Relaxed structures: LiBiZr2O6

The amount of F in LiBiZr2O6 was varied, by putting it in place of one O atom (site 2 of 2) in cells of 20 and 10 atoms. In each cell the atoms and the lattice relaxed.

LiBiZr2O6 (R3), relaxed in r2SCAN:
{"group": "R3", "cell": {"a": 5.649, "c": 14.393}, "sites": [["Bi", "3a", 0, 0, 0.7893], ["Li", "3a", 0, 0, 0.3068], ["O", "9b", 0.0795, 0.3587, 0.5729], ["O", "9b", 0.0877, 0.7362, 0.0768], ["Zr", "3a", 0, 0, 0.0103], ["Zr", "3a", 0, 0, 0.5104]]}

F substituting for O (site 2 of 2) in LiBiZr2O6 (R3), 8.33% F, spin-polarized, relaxed in r2SCAN:
20
Lattice="2.8217 4.9471 -0.0182 2.8053 -4.9375 -0.0036 0.0323 -3.28 -9.4844" pbc="T T T"
Zr 5.525 -3.338 -9.402
O 3.304 -6.515 -8.353
O 1.189 -4.553 -8.308
O 3.9 -3.72 -8.339
Bi 2.712 -1.606 -7.87
Zr 2.759 -4.895 -6.937
O 2.176 -3.087 -6.109
O 1.849 -0.369 -6.115
O 4.466 -1.43 -6.028
Li 2.913 1.908 -5.444
Zr 2.866 -1.607 -4.673
O 1.082 -2.07 -3.675
O 4.015 -2.938 -3.596
O 3.314 0.053 -3.556
Bi 2.82 -4.871 -3.485
Zr 2.926 1.758 -2.245
O 1.807 -3.579 -1.225
F 1.818 0.312 -1.058
O 2.18 3.216 -1.087
Li 2.972 -1.961 -0.421

F substituting for O (site 2 of 2) in LiBiZr2O6 (R3), 8.33% F, spin-polarized, relaxed in PBEsol:
20
Lattice="2.7989 4.9294 -0.0454 2.8144 -4.9379 -0.0011 0.0839 -3.2461 -9.5645" pbc="T T T"
Zr 5.583 -3.31 -9.475
O 1.257 -4.581 -8.483
O 3.942 -3.765 -8.487
O 3.283 -6.496 -8.424
Bi 2.736 -1.653 -7.893
Zr 2.797 -4.906 -7.012
O 2.227 -3.119 -6.209
O 4.422 -1.389 -6.161
O 1.798 -0.391 -6.155
Li 2.821 1.988 -5.405
Zr 2.881 -1.623 -4.7
O 1.104 -2.158 -3.808
O 4.12 -2.889 -3.738
O 3.123 -0.048 -3.49
Bi 3.002 -4.901 -3.218
Zr 2.941 1.686 -2.385
O 1.937 -3.653 -1.384
O 2.523 3.469 -1.449
F 1.942 0.59 -0.795
Li 2.57 -1.963 -0.306

F substituting for O (site 2 of 2) in LiBiZr2O6 (R3), 16.7% F, relaxed in r2SCAN:
10
Lattice="2.8375 4.9783 -0.0353 2.8562 -4.9886 0.0238 -2.833 -1.6274 -4.6331" pbc="T T T"
Zr 2.767 -1.651 -4.606
O 1.215 2.074 -3.55
O 0.531 -4.84 -3.526
O 1.156 -1.994 -3.422
Bi -0.029 0.118 -3.437
Zr 2.902 1.778 -2.19
F 1.796 0.173 -1.167
O 1.776 -3.574 -1.108
O 2.127 3.342 -1.123
Li 2.909 -1.95 -0.517

F substituting for O (site 2 of 2) in LiBiZr2O6 (R3), 16.7% F, relaxed in PBEsol:
10
Lattice="2.845 4.9768 -0.0259 2.8502 -4.9793 0.0223 -2.8423 -1.6342 -4.5832" pbc="T T T"
Zr 2.762 -1.65 -4.545
O 0.514 -4.841 -3.489
O 1.211 2.069 -3.49
O 1.143 -1.984 -3.379
Bi -0.037 0.118 -3.39
Zr 2.899 1.774 -2.161
O 1.772 -3.576 -1.105
F 1.792 0.182 -1.144
O 2.137 3.343 -1.098
Li 2.918 -1.954 -0.533
